Relaxed structures: W3MoSe8

One point defect at a time was put into W3MoSe8: Se vacancy (site 1 of 4); W vacancy (site 1 of 3); W vacancy (site 2 of 3). The perfect cell has 24 atoms. Its lattice was held, and the atoms relaxed.

A neutral W vacancy (site 2 of 3) in W3MoSe8 (Pmm2), 24-atom cell, spin-polarized, relaxed in PBE+D3(BJ) (VASP):
{"group": "Amm2", "cell": {"a": 12.772, "b": 6.561, "c": 11.365}, "sites": [["Mo", "2b", 0.5, 0, 0.0839], ["Mo", "2b", 0.5, 0, 0.584], ["Se", "4c", 0.1283, 0, 0.0832], ["Se", "4c", 0.1307, 0, 0.5804], ["Se", "4c", 0.3683, 0, 0.917], ["Se", "4c", 0.3687, 0, 0.417], ["Se", "8f", 0.1306, 0.2455, 0.3347], ["Se", "8f", 0.3681, 0.25, 0.1666], ["W", "2a", 0, 0, 0.9118], ["W", "4d", 0, 0.2429, 0.6689], ["W", "4e", 0.5, 0.2498, 0.8329]]}
